Relaxed structures: CaNi4O8

The amount of P in CaNi4O8 was varied, by putting it in place of one O atom (site 2 of 2) in cells of 52 and 13 atoms. In each cell the atoms and the lattice relaxed.

P substituting for O (site 2 of 2) in CaNi4O8 (R-3m), 3.12% P, spin-polarized, relaxed in r2SCAN:
52
Lattice="5.7735 -3.3333 5.7577 -5.5553 -3.3618 5.5169 -0.1338 -6.4919 -5.5169" pbc="T T T"
Ca -0.116 -6.502 -5.462
O -1.395 -7.296 -3.645
O 1.266 -7.3 -3.643
O -0.068 -4.997 -3.645
Ni -2.894 -8.166 -2.681
Ni -1.504 -5.701 -2.688
Ni -0.065 -3.264 -2.681
Ni 2.761 -8.163 -2.606
Ni -0.074 -8.148 -2.637
Ni 1.331 -5.716 -2.637
O -0.098 -6.513 -1.702
P -1.272 -5.835 1.421
O -4.124 -5.761 1.802
O -2.762 -3.402 1.802
O -1.281 -10.691 1.934
O 0.048 -8.365 1.865
O -2.811 -8.306 1.906
O 1.579 -5.713 1.865
O 2.929 -3.399 1.934
O 0.098 -3.266 1.906
O 1.392 -10.663 1.974
O 2.908 -8.248 2.013
O 4.242 -5.727 1.974
Ni -2.799 -6.644 2.775
Ni 0.103 -6.628 2.785
Ni -4.174 -4.159 2.78
Ni -1.335 -4.108 2.775
Ni -1.38 -9.078 2.866
Ni 1.448 -9.061 2.907
Ni 2.882 -6.577 2.907
Ni 1.483 -4.12 2.866
O -2.727 -4.995 3.669
O -1.426 -7.451 3.769
O 1.466 -7.416 3.834
O 0.051 -4.894 3.769
O 0.027 -9.86 3.855
O -2.787 -9.782 3.867
O -4.206 -7.534 3.91
O 2.863 -4.947 3.855
O 1.389 -2.549 3.867
O -1.267 -2.444 3.91
O 2.796 -9.719 4.002
O 4.126 -7.415 4.002
Ca -2.734 -8.201 5.596
Ca 0.046 -3.386 5.596
Ca 2.475 -7.998 5.673
O 0.209 -6.69 7.544
Ni -1.235 -7.493 8.472
Ni 0.182 -5.038 8.472
O 0.16 -8.206 9.503
O -1.155 -5.902 9.456
O 1.497 -5.889 9.503

P substituting for O (site 2 of 2) in CaNi4O8 (R-3m), 3.12% P, spin-polarized, relaxed in PBEsol:
52
Lattice="5.7788 -3.3364 5.7007 -5.536 -3.3688 5.4356 -0.1495 -6.4787 -5.4356" pbc="T T T"
Ca -0.154 -6.476 -5.39
O -1.46 -7.293 -3.586
O 1.245 -7.284 -3.593
O -0.1 -4.937 -3.586
Ni -2.899 -8.154 -2.649
Ni 2.75 -8.153 -2.552
Ni -0.096 -8.127 -2.599
Ni -1.527 -5.684 -2.628
Ni 1.305 -5.7 -2.599
Ni -0.073 -3.259 -2.649
O -0.115 -6.499 -1.655
P -1.249 -5.844 1.373
O 0.06 -8.362 1.843
O -4.121 -5.786 1.761
O 1.586 -5.718 1.843
O -2.735 -3.385 1.761
O -1.291 -10.719 1.928
O -2.817 -8.307 1.862
O 2.952 -3.37 1.928
O 0.1 -3.255 1.862
O 1.452 -10.693 2
O 2.905 -8.242 2.012
O 4.301 -5.759 2
Ni -2.783 -6.647 2.714
Ni 0.105 -6.626 2.746
Ni -4.142 -4.174 2.737
Ni -1.321 -4.114 2.714
Ni -1.378 -9.084 2.834
Ni 1.493 -4.113 2.834
Ni 1.45 -9.056 2.904
Ni 2.883 -6.575 2.904
O -2.689 -5.012 3.61
O -1.416 -7.438 3.715
O 0.047 -4.902 3.715
O 0.024 -9.857 3.837
O -2.813 -9.809 3.816
O -4.249 -7.499 3.841
O 1.449 -7.402 3.82
O 2.863 -4.94 3.837
O 1.403 -2.507 3.816
O -1.315 -2.418 3.841
O 2.798 -9.726 4.002
O 4.136 -7.407 4.002
Ca -2.736 -8.188 5.516
Ca 0.037 -3.385 5.516
Ca 2.47 -7.991 5.624
O 0.252 -6.711 7.456
Ni -1.2 -7.507 8.381
Ni 0.215 -5.055 8.381
O 0.204 -8.27 9.396
O -1.131 -5.912 9.357
O 1.579 -5.889 9.396

P substituting for O (site 2 of 2) in CaNi4O8 (R-3m), 12.5% P, spin-polarized, relaxed in r2SCAN (doubtful: the cells may differ in a second way, such as a distortion that only some of them made, so their differences needn't come from the stated change):
13
Lattice="-5.6919 0.0227 -0.7567 -2.8263 -4.8953 0 3.5923 1.1895 5.9827" pbc="T T T"
P -3.616 -1.176 1.009
O -5.191 -3.53 1.359
O -2.287 -3.579 1.876
O -0.87 -1.125 1.876
Ni -5.273 -1.88 2.235
Ni -3.835 0.611 2.235
Ni -2.385 -1.887 2.698
Ni -0.988 0.571 2.722
O -3.992 -2.587 3.424
O -2.582 -0.145 3.424
O 0.466 -0.269 3.852
O -1.109 -2.623 4.047
Ca 0.006 -3.267 5.823

P substituting for O (site 2 of 2) in CaNi4O8 (R-3m), 12.5% P, spin-polarized, relaxed in PBEsol (doubtful: the cells may differ in a second way, such as a distortion that only some of them made, so their differences needn't come from the stated change):
13
Lattice="-5.6642 -0.0266 -0.6963 -2.8551 -4.9452 0 3.5346 1.2561 5.8869" pbc="T T T"
P -3.652 -1.188 1.025
O -5.178 -3.604 1.435
O -2.347 -3.609 1.821
O -0.903 -1.108 1.821
Ni -5.295 -1.918 2.253
Ni -3.842 0.599 2.253
Ni -2.416 -1.902 2.67
Ni -1.01 0.583 2.685
O -4.019 -2.627 3.432
O -2.589 -0.151 3.432
O 0.384 -0.222 3.763
O -1.162 -2.626 4.012
Ca -0.009 -3.291 5.732
